Trigonal PSeBr from first principles

PSeBr was built from SbSeBr (R3m) by replacing Sb by P.

Method
Structure relaxed by rev-vdW-DF2 in the program VASP. Relaxed separately: the hybrid HSE06+D3(BJ) (VASP) and the machine-learned potential PET-OMat-S+D3(BJ).

Computing times, on virtual CPUs of a shared Intel Xeon server
Method | k-points | One run
rev-vdW-DF2 (VASP) | 10×10×10 | 42 s on 1 CPU
r2SCAN+D3(BJ) (VASP) | 10×10×10 | 72 s on 1 CPU
DD-r2SCANH (VASP) | 6×6×6 | 2.1 min on 6 CPUs
HSE06+D3(BJ) (VASP) | 4×4×4 | 2.4 min on 1 CPU
RPA@r2SCAN (VASP) | n/a | 17 min on 8 CPUs
PET-OMat-S+D3(BJ) | n/a | under 1 s on 1 CPU
One run is the wall time to compute the 3-atom cell from scratch, at fixed geometry with those k-points, plus any analysis of its bands, orbitals and charges, which differs between methods. One run of DD-r2SCANH (VASP) leaves out the run for its permittivity. Semilocal runs correct the energies, forces and stresses of HSE06+D3(BJ) (VASP) for a coarse k-mesh, and a single run's time leaves them out. The RPA's time for a cell covers about twenty starts of its program, on the primitive cell and several k-meshes, which count as one run.

The formation energy's elemental references include the Br2 molecule and orthorhombic P. HSE06+D3(BJ) (VASP): In tests on layered crystals, this functional made a layer's own lattice about 1% too small, and put the layers about 3% too close. The HSE06+D3(BJ) k-mesh is coarse, which can put its gap about 0.05 eV off.

Properties
Property | Method and value
Band gap (eV) | rev-vdW-DF2 gives 0.75, HSE06+D3(BJ) gives 1.25
Formation energy (eV/atom) | rev-vdW-DF2 gives −0.227, HSE06+D3(BJ) gives −0.149, PET-OMat-S+D3(BJ) gives −0.232
Volume per atom (Å³) | rev-vdW-DF2 gives 24.06, HSE06+D3(BJ) gives 22.68, PET-OMat-S+D3(BJ) gives 23.84
Bulk modulus (GPa) | rev-vdW-DF2 gives 31, PET-OMat-S+D3(BJ) gives 24
Harmonic-mean electron mass (m_e) | rev-vdW-DF2 gives 0.406, HSE06+D3(BJ) gives 0.445
Harmonic-mean hole mass (m_e) | rev-vdW-DF2 gives 0.55, HSE06+D3(BJ) gives 0.51

In rev-vdW-DF2 the gap is indirect; the valence edge is mainly Se p, Br p and P s; the conduction edge is mainly P p and Br p.

Stability
At 0 K, rev-vdW-DF2 finds no imaginary vibration at the zone centre, though r2SCAN+D3(BJ) in the program VASP finds it unstable, with imaginary vibration at the zone centre (down to 70i cm⁻¹). The RPA's numerical error is about 5 meV per atom in a crystal with a clear gap and 15 in one without, or at times three times that, so it doesn't resolve smaller differences. In RPA@r2SCAN (VASP), at the rev-vdW-DF2 geometry and so with some strain energy, this crystal's formation energy from the elements is −0.095 eV/atom.

Structure
The crystal is trigonal (R3m). Its primitive cell in extended XYZ format, in Å:
3
Lattice="-1.8253 3.1615 0 1.8253 3.1615 0 -1.8253 -1.0538 -6.2547" pbc="T T T"
Se -1.825 3.161 -4.845
Br 0 2.108 -1.755
P 0 2.108 -6.232

P has 3 Br at 2.76 and 3 Se at 2.52 Å.